Li2BaSiTe4 (I-42m)

The starting structure is a calculated one, made by putting other elements into a structure from the Materials Project or the Crystallography Open Database and relaxing it with the learned potential PET-OMat.

We optimised the atoms and lattice with plane-wave HSE06 in our DFT code, keeping the symmetry. We then ran r2SCAN+SOC (our DFT code) on the result. For comparison we relaxed it with r2SCAN (our DFT code).

Computing times, on virtual CPUs of a shared AMD EPYC server
Method | k-points | One run
HSE06 (our DFT code) | 5×5×5 | 67 s on 4 CPUs
HSE06 (VASP) | 3×3×3 | not given
r2SCAN (our DFT code) | 5×5×5 | 62 s on 1 CPU
r2SCAN+SOC (our DFT code) | 5×5×5 | 2.2 min on 1 CPU
HSEsol (VASP) | 3×3×3 | not given
One run is the wall time to compute the 8-atom cell from scratch, at fixed geometry with those k-points, plus any analysis of its bands, orbitals and charges, which differs between methods. Semilocal runs correct the energies, forces and stresses of HSE06 (VASP) and HSEsol (VASP) for a coarse k-mesh, and a single run's time leaves them out.

data_Li2BaSiTe4
_symmetry_space_group_name_H-M 'I-42m'
_symmetry_Int_Tables_number 121
_cell_length_a 7.525
_cell_length_b 7.525
_cell_length_c 8.929
_cell_angle_alpha 90
_cell_angle_beta 90
_cell_angle_gamma 90
loop_
_atom_site_label
_atom_site_fract_x
_atom_site_fract_y
_atom_site_fract_z
Li1 0 0.5 0.25
Si1 0 0 0.5
Te1 0.3074 0.3074 0.1619
Ba1 0 0 0

Ba has 8 Te at 3.58 to 3.65 Å; Li has 4 Te at 2.84 Å; Si has 4 Te at 2.51 Å.

At 0 K, PBEsol in our DFT code finds no imaginary vibration at the zone centre.

Property | HSE06 | r2SCAN | r2SCAN+SOC
Band gap (eV) | 1.41 | 1.07 | 1.04
Formation energy (eV/atom) | −1.041 | −1.062 | n/a
Volume per atom (Å³) | 31.60 | 31.90 | n/a
Harmonic-mean electron mass (m_e) | n/a | 0.347 | 0.353
Harmonic-mean hole mass (m_e) | n/a | 0.54 | 0.55

In HSE06 the gap is direct. PBEsol in our DFT code disagrees on the band gap, giving 0.54 eV. SOGGA typically makes a semiconductor's gap 1.2 eV too narrow. SOGGA in the program VASP disagrees on the band gap, giving 0.66 eV.